In2Al5As7 (I-4m2)

The starting structure is that of AlAs (F-43m), with 2/7 of the Al replaced by In in one ordered arrangement.

VASP relaxed the cell in PBEsol, with PBE PAW potentials (Al, As, In_d), a 450 eV cutoff, Gaussian smearing of 0.02 eV. A copy was also relaxed with the machine-learned potential PET-MAD-S 1.6.

Computing times, on virtual CPUs of a shared server
Method | k-points | One run
PBEsol (VASP) | 6×6×6 | 2.7 min on 2 CPUs
PET-MAD-S 1.6 | n/a | under 1 s on 1 CPU
One run is the wall time to compute the 14-atom cell from scratch, at fixed geometry with those k-points, plus any analysis of its bands, orbitals and charges, which differs between methods.

The crystal is tetragonal (I-4m2). Its primitive cell in POSCAR format:
In2Al5As7
1.0
0.4105 -2.8693 -2.8985
0.4105 -2.8693 2.8985
-20.4644 0 0
Al As In
5 7 2
Direct
0.2843 0.2843 0.5686
0.8529 0.8529 0.7058
0 0 0
0.1471 0.1471 0.2942
0.7157 0.7157 0.4314
0.8186 0.3186 0.6372
0.3867 0.8867 0.7733
0.9662 0.4662 0.9324
0.5338 0.0338 0.0676
0.1133 0.6133 0.2267
0.6814 0.1814 0.3628
0.25 0.75 0.5
0.4264 0.4264 0.8529
0.5736 0.5736 0.1471

At 0 K, PET-MAD-S 1.6 finds no imaginary vibration in a supercell of 56 atoms.

Band gap (eV): PBEsol gives 1.05
Formation energy (eV/atom): PBEsol gives −0.354, PET-MAD-S 1.6 gives −0.535
Volume per atom (Å³): PBEsol gives 24.31, PET-MAD-S 1.6 gives 24.39
Bulk modulus (GPa): PET-MAD-S 1.6 gives 65
Harmonic-mean electron mass (m_e): PBEsol gives 0.082
Harmonic-mean hole mass (m_e): PBEsol gives 0.18

In PBEsol the gap is direct; the valence edge is mainly As p. Local-orbital RPBE in the program SIESTA disagrees on the band gap, giving 1.39 eV. The tight-binding model GFN1-xTB has no result, as it failed a test of convergence.